Cs2InAlBrCl5 (I4mm)

Cs2InAlBrCl5 was built from Cs2InAlBr6 (Fm-3m) by replacing 83.3% of the Br by Cl in an ordered pattern.

How was it computed?
Structure relaxed by PBEsol in the program GPAW. Also run on that structure: the hybrid HSE06 (VASP). Relaxed separately: the machine-learned potential SevenNet-0+D3(BJ).

Computing times, on virtual CPUs of a shared server
Method | k-points | One run
PBEsol (GPAW) | 4×4×4 | 2.1 min on 2 CPUs
HSE06 (VASP) | 2×2×2 | not given
SevenNet-0+D3(BJ) | n/a | under 1 s on 1 CPU
One run is the wall time to compute the 10-atom cell from scratch, at fixed geometry with those k-points, plus any analysis of its bands, orbitals and charges, which differs between methods.

The formation energy's elemental references include the Br2 molecule.

Where are the atoms?
The crystal is tetragonal (I4mm). Its primitive cell in extended XYZ format, in Å:
10
Lattice="0 5.2942 5.4455 5.2942 0 5.4455 5.2942 5.2942 0" pbc="T T T"
Al 5.294 5.294 0.075
Cl 2.328 5.294 5.473
Cl 5.294 5.294 2.393
Cl 8.26 5.294 5.473
Cl 5.294 2.328 5.473
Cl 5.294 8.26 5.473
Br 5.294 5.294 8.401
In 5.294 5.294 5.387
Cs 7.941 7.941 8.154
Cs 2.647 2.647 2.708

Al has 1 Br at 2.57 and 5 Cl at 2.32 to 2.33 Å; In has 1 Br at 3.01 and 5 Cl at 2.97 to 2.99 Å.

What does the calculation predict?
Band gap (eV): PBEsol gives 2.42, HSE06 gives 3.25
Formation energy (eV/atom): PBEsol gives −1.636, SevenNet-0+D3(BJ) gives −1.761
Volume per atom (Å³): PBEsol gives 30.53, SevenNet-0+D3(BJ) gives 31.53
Harmonic-mean electron mass (m_e): PBEsol gives 0.398

In PBEsol the gap is indirect; the valence edge is mainly In s and Cl p; the conduction edge is mainly Al s and In p. mBJ in the program VASP has no result, as it failed a test of convergence.

What is known of its stability?
At 0 K, PBEsol finds a vibration that is very soft or unstable.